K4Na3LiS2Se2 (Fmm2)

K4Na3LiS2Se2 was modelled from K2Li2SSe (P4mm) by replacing 75% of the Li by Na in an ordered pattern.

How was it computed?
We optimised the atoms and lattice with plane-wave r2SCAN in our DFT code, keeping the symmetry. We then ran the hybrid HSE06 (VASP) on the result. For comparison we relaxed it with PBEsol (our DFT code).

Computing times, on virtual CPUs of a shared AMD EPYC server
Method | k-points | One run
r2SCAN (our DFT code) | 5×5×5 | 1.8 min on 1 CPU
PBEsol (our DFT code) | 5×5×5 | 70 s on 1 CPU
r2SCAN+SOC (our DFT code) | 5×5×5 | 2.7 min on 2 CPUs
HSE06 (VASP) | 3×3×3 | not given
One run is the wall time to compute the 12-atom cell from scratch, at fixed geometry with those k-points, plus any analysis of its bands, orbitals and charges, which differs between methods.

The formation energy's elemental references include the S8 molecule.

Where are the atoms?
data_K4Na3LiS2Se2
_symmetry_space_group_name_H-M 'Fmm2'
_symmetry_Int_Tables_number 42
_cell_length_a 9.226
_cell_length_b 9.23
_cell_length_c 14.824
_cell_angle_alpha 90
_cell_angle_beta 90
_cell_angle_gamma 90
loop_
_atom_site_label
_atom_site_fract_x
_atom_site_fract_y
_atom_site_fract_z
Na1 0.25 0.25 0.4144
Na2 0 0 0.414
Li1 0 0 0.915
S1 0.2616 0 0.3133
K1 0 0.255 0.2458
K2 0.2491 0 0.0957
Se1 0 0.2407 0.0248

What does the calculation predict?
Property | Method and value
Band gap (eV) | r2SCAN gives 2.96, HSE06 gives 3.34, PBEsol gives 2.32
Formation energy (eV/atom) | r2SCAN gives −1.318, PBEsol gives −1.114
Volume per atom (Å³) | r2SCAN gives 26.30, PBEsol gives 25.82
Mean static permittivity | r2SCAN gives 8.5, PBEsol gives 9.4
Bulk modulus (GPa) | PBEsol gives 24
Harmonic-mean electron mass (m_e) | r2SCAN gives 0.299, PBEsol gives 0.270

In r2SCAN the gap is nearly direct in this ordered cell; the valence edge is mainly Se p and S p. HLE17 in the program VASP has no result, as it failed a test of convergence.

What is known of its stability?
At 0 K, r2SCAN finds no imaginary vibration at the zone centre. Its r2SCAN energy of mixing from K2Li2SSe and K2Na2SSe in the P4mm structure is +12 meV/atom.